Relaxed structures: KBrF4

In KBrF4, every Br atom was replaced by Ag or Au. Each began in the structure of KBrF4, and the atoms and the lattice relaxed within its symmetry.

KBrF4 (I4/mcm), relaxed in PBEsol (VASP):
{"group": "I4/mcm", "cell": {"a": 6.171, "c": 11.112}, "sites": [["Br", "4d", 0, 0.5, 0], ["F", "16l", 0.1555, 0.3445, 0.1221], ["K", "4a", 0, 0, 0.25]]}

KBrF4 (I4/mcm), relaxed in LDA (GPAW):
{"group": "I4/mcm", "cell": {"a": 5.927, "c": 10.868}, "sites": [["Br", "4d", 0, 0.5, 0], ["F", "16l", 0.1613, 0.3387, 0.1244], ["K", "4a", 0, 0, 0.25]]}

KBrF4 (I4/mcm), relaxed in optB88-vdW (CP2K):
{"group": "I4/mcm", "cell": {"a": 6.168, "c": 11.144}, "sites": [["Br", "4d", 0, 0.5, 0], ["F", "16l", 0.1591, 0.3409, 0.124], ["K", "4a", 0, 0, 0.25]]}

KAgF4 (I4/mcm), relaxed in PBEsol (VASP):
{"group": "I4/mcm", "cell": {"a": 5.874, "c": 11.538}, "sites": [["Ag", "4d", 0, 0.5, 0], ["F", "16l", 0.1659, 0.3341, 0.1157], ["K", "4a", 0, 0, 0.25]]}

KAgF4 (I4/mcm), relaxed in LDA (GPAW):
{"group": "I4/mcm", "cell": {"a": 5.611, "c": 11.335}, "sites": [["Ag", "4d", 0, 0.5, 0], ["F", "16l", 0.1716, 0.3284, 0.1154], ["K", "4a", 0, 0, 0.25]]}

KAgF4 (I4/mcm), relaxed in optB88-vdW (CP2K):
{"group": "I4/mcm", "cell": {"a": 5.827, "c": 11.684}, "sites": [["Ag", "4d", 0, 0.5, 0], ["F", "16l", 0.1714, 0.3286, 0.1162], ["K", "4a", 0, 0, 0.25]]}

KAuF4 (I4/mcm), relaxed in PBEsol (VASP):
{"group": "I4/mcm", "cell": {"a": 6.028, "c": 11.345}, "sites": [["Au", "4d", 0, 0.5, 0], ["F", "16l", 0.162, 0.338, 0.1195], ["K", "4a", 0, 0, 0.25]]}

KAuF4 (I4/mcm), relaxed in LDA (GPAW):
{"group": "I4/mcm", "cell": {"a": 5.773, "c": 11.211}, "sites": [["Au", "4d", 0, 0.5, 0], ["F", "16l", 0.1706, 0.3294, 0.1207], ["K", "4a", 0, 0, 0.25]]}

KAuF4 (I4/mcm), relaxed in optB88-vdW (CP2K):
{"group": "I4/mcm", "cell": {"a": 6.045, "c": 11.31}, "sites": [["Au", "4d", 0, 0.5, 0], ["F", "16l", 0.164, 0.336, 0.1217], ["K", "4a", 0, 0, 0.25]]}

KAuF4 (I4/mcm), held on the lattice of KBrF4, relaxed in PBEsol (VASP):
{"group": "I4/mcm", "cell": {"a": 6.171, "c": 11.111}, "sites": [["Au", "4d", 0, 0.5, 0], ["F", "16l", 0.159, 0.341, 0.1215], ["K", "4a", 0, 0, 0.25]]}

KAuF4 (I4/mcm), held on the lattice of KBrF4, relaxed in LDA (GPAW):
{"group": "I4/mcm", "cell": {"a": 5.927, "c": 10.868}, "sites": [["Au", "4d", 0, 0.5, 0], ["F", "16l", 0.1673, 0.3327, 0.1236], ["K", "4a", 0, 0, 0.25]]}

KAuF4 (I4/mcm), held on the lattice of KBrF4, relaxed in optB88-vdW (CP2K):
{"group": "I4/mcm", "cell": {"a": 6.169, "c": 11.139}, "sites": [["Au", "4d", 0, 0.5, 0], ["F", "16l", 0.1614, 0.3386, 0.1231], ["K", "4a", 0, 0, 0.25]]}
